Relaxed structures: AlVTe4

Biaxial strain was applied to a sheet of AlVTe4 in its plane. Positive strain is tensile. Only the atoms relaxed in the strained cells.

A sheet of AlVTe4, spin-polarized, not the ground state, relaxed in PBEsol (GPAW):
6
Lattice="6.9667 0 0 0 3.3163 0 0 0 16.2509" pbc="T T F"
Te 2.172 0 6.373
Te 5.768 1.658 6.458
V 0.069 0 8.125
Al 3.552 1.658 8.125
Te 1.337 1.658 9.793
Te 4.933 0 9.878

A sheet of AlVTe4, -1.6% biaxial strain in its plane, spin-polarized, relaxed in PBEsol (GPAW):
6
Lattice="6.8581 0 0 0 3.262 0 0 0 16.2509" pbc="T T F"
Te 2.143 0 6.347
Te 5.675 1.631 6.434
V 0.068 0 8.125
Al 3.497 1.631 8.125
Te 1.319 1.631 9.817
Te 4.851 0 9.904

A sheet of AlVTe4, -0.8% biaxial strain in its plane, spin-polarized, relaxed in PBEsol (GPAW):
6
Lattice="6.9139 0 0 0 3.2886 0 0 0 16.2509" pbc="T T F"
Te 2.157 0 6.36
Te 5.722 1.644 6.446
V 0.069 0 8.125
Al 3.526 1.644 8.125
Te 1.329 1.644 9.805
Te 4.894 0 9.891

A sheet of AlVTe4, +0.8% biaxial strain in its plane, spin-polarized, relaxed in PBEsol (GPAW):
6
Lattice="7.0254 0 0 0 3.3416 0 0 0 16.2509" pbc="T T F"
Te 2.188 0 6.386
Te 5.818 1.671 6.47
V 0.07 0 8.125
Al 3.582 1.671 8.125
Te 1.347 1.671 9.781
Te 4.977 0 9.865

A sheet of AlVTe4, +1.6% biaxial strain in its plane, spin-polarized, relaxed in PBEsol (GPAW):
6
Lattice="7.0811 0 0 0 3.3681 0 0 0 16.2509" pbc="T T F"
Te 2.205 0 6.398
Te 5.867 1.684 6.482
V 0.07 0 8.125
Al 3.611 1.684 8.125
Te 1.355 1.684 9.769
Te 5.017 0 9.853
